Relaxed structures: ScIn3O6

In ScIn3O6, one Sc atom in 4 was replaced by Cd or Sn. All runs used one cell of 40 atoms, in which the atoms and the lattice relaxed.

Cd substituting for Sc in ScIn3O6 (R3), 1 in 4, spin-polarized, relaxed in PBEsol (VASP):
{"group": "R3", "cell": {"a": 10.974, "c": 14.533}, "sites": [["Cd", "3a", 0, 0, 0.8589], ["In", "3a", 0, 0, 0.1425], ["In", "3a", 0, 0, 0.3565], ["In", "3a", 0, 0, 0.6431], ["In", "9b", 0.0018, 0.5014, 0.1426], ["In", "9b", 0.1661, 0.8317, 0.69], ["In", "9b", 0.1669, 0.336, 0.9754], ["O", "9b", 0.0015, 0.6459, 0.7524], ["O", "9b", 0.0053, 0.3513, 0.2492], ["O", "9b", 0.0073, 0.8537, 0.2503], ["O", "9b", 0.0115, 0.8281, 0.5833], ["O", "9b", 0.0197, 0.1877, 0.0845], ["O", "9b", 0.152, 0.0015, 0.7471], ["O", "9b", 0.16, 0.6862, 0.5838], ["O", "9b", 0.1695, 0.4811, 0.0856], ["Sc", "9b", 0.0004, 0.5005, 0.8553]]}

Sn substituting for Sc in ScIn3O6 (R3), 1 in 4, relaxed in PBEsol (VASP):
{"group": "R3", "cell": {"a": 10.98, "c": 14.529}, "sites": [["In", "3a", 0, 0, 0.1415], ["In", "3a", 0, 0, 0.3557], ["In", "3a", 0, 0, 0.6363], ["In", "9b", 0.0005, 0.5005, 0.3576], ["In", "9b", 0.0044, 0.5031, 0.1418], ["In", "9b", 0.1659, 0.3348, 0.9752], ["O", "9b", 0.0029, 0.6467, 0.7514], ["O", "9b", 0.0062, 0.8524, 0.25], ["O", "9b", 0.0078, 0.3542, 0.2509], ["O", "9b", 0.0123, 0.8249, 0.5841], ["O", "9b", 0.019, 0.1884, 0.085], ["O", "9b", 0.1454, 0.0009, 0.7525], ["O", "9b", 0.1708, 0.4811, 0.0859], ["O", "9b", 0.1724, 0.6836, 0.5817], ["Sc", "9b", 0.0019, 0.5006, 0.8553], ["Sn", "3a", 0, 0, 0.8526]]}
